Relaxed structures: LaGaO3

In LaGaO3, every La atom was replaced by Y or Lu. Each began in the structure of LaGaO3, and the atoms and the lattice relaxed within its symmetry.

LaGaO3 (Imma), relaxed in r2SCAN (VASP):
{"group": "Imma", "cell": {"a": 5.492, "b": 7.768, "c": 5.547}, "sites": [["Ga", "4a", 0, 0, 0], ["La", "4e", 0, 0.25, 0.5061], ["O", "4e", 0, 0.25, 0.0748], ["O", "8g", 0.25, 0.0407, 0.75]]}

LaGaO3 (Imma), relaxed in WC (SIESTA):
{"group": "Imma", "cell": {"a": 5.484, "b": 7.772, "c": 5.563}, "sites": [["Ga", "4a", 0, 0, 0], ["La", "4e", 0, 0.25, 0.5067], ["O", "4e", 0, 0.25, 0.0774], ["O", "8g", 0.25, 0.043, 0.75]]}

YGaO3 (Imma), unstable to distortion according to a learned potential, relaxed in PBEsol (VASP):
{"group": "Imma", "cell": {"a": 5.328, "b": 7.719, "c": 5.354}, "sites": [["Ga", "4a", 0, 0, 0], ["O", "4e", 0, 0.25, 0.1111], ["O", "8g", 0.25, 0.0642, 0.75], ["Y", "4e", 0, 0.25, 0.5226]]}

YGaO3 (Imma), unstable to distortion according to a learned potential, relaxed in HSE06 (VASP):
{"group": "Imma", "cell": {"a": 5.34, "b": 7.731, "c": 5.346}, "sites": [["Ga", "4a", 0, 0, 0], ["O", "4e", 0, 0.25, 0.1109], ["O", "8g", 0.25, 0.0636, 0.75], ["Y", "4e", 0, 0.25, 0.5229]]}

LuGaO3 (Imma), unstable to distortion according to a learned potential, relaxed in PBEsol (VASP):
{"group": "Imma", "cell": {"a": 5.307, "b": 7.749, "c": 5.283}, "sites": [["Ga", "4a", 0, 0, 0], ["Lu", "4e", 0, 0.25, 0.4711], ["O", "4e", 0, 0.25, 0.8802], ["O", "8g", 0.25, 0.0693, 0.25]]}

LuGaO3 (Imma), unstable to distortion according to a learned potential, relaxed in LDA (GPAW):
{"group": "Imma", "cell": {"a": 5.295, "b": 7.684, "c": 5.268}, "sites": [["Ga", "4a", 0, 0, 0], ["Lu", "4e", 0, 0.25, 0.4698], ["O", "4e", 0, 0.25, 0.8766], ["O", "8g", 0.25, 0.072, 0.25]]}

LuGaO3 (Imma), unstable to distortion according to a learned potential, relaxed in WC (SIESTA):
{"group": "Imma", "cell": {"a": 5.313, "b": 7.786, "c": 5.311}, "sites": [["Ga", "4a", 0, 0, 0], ["Lu", "4e", 0, 0.25, 0.4722], ["O", "4e", 0, 0.25, 0.8796], ["O", "8g", 0.25, 0.0707, 0.25]]}

LuGaO3 (Imma), held on the lattice of LaGaO3, relaxed in r2SCAN (VASP):
{"group": "Imma", "cell": {"a": 5.491, "b": 7.769, "c": 5.547}, "sites": [["Ga", "4a", 0, 0, 0], ["Lu", "4e", 0, 0.25, 0.5312], ["O", "4e", 0, 0.25, 0.1244], ["O", "8g", 0.25, 0.0698, 0.75]]}

LuGaO3 (Imma), held on the lattice of LaGaO3, relaxed in PBEsol (VASP):
{"group": "Imma", "cell": {"a": 5.468, "b": 7.738, "c": 5.534}, "sites": [["Ga", "4a", 0, 0, 0], ["Lu", "4e", 0, 0.25, 0.5324], ["O", "4e", 0, 0.25, 0.1265], ["O", "8g", 0.25, 0.071, 0.75]]}

LuGaO3 (Imma), held on the lattice of LaGaO3, relaxed in HSE06 (VASP):
{"group": "Imma", "cell": {"a": 5.483, "b": 7.77, "c": 5.537}, "sites": [["Ga", "4a", 0, 0, 0], ["Lu", "4e", 0, 0.25, 0.5314], ["O", "4e", 0, 0.25, 0.1239], ["O", "8g", 0.25, 0.0695, 0.75]]}
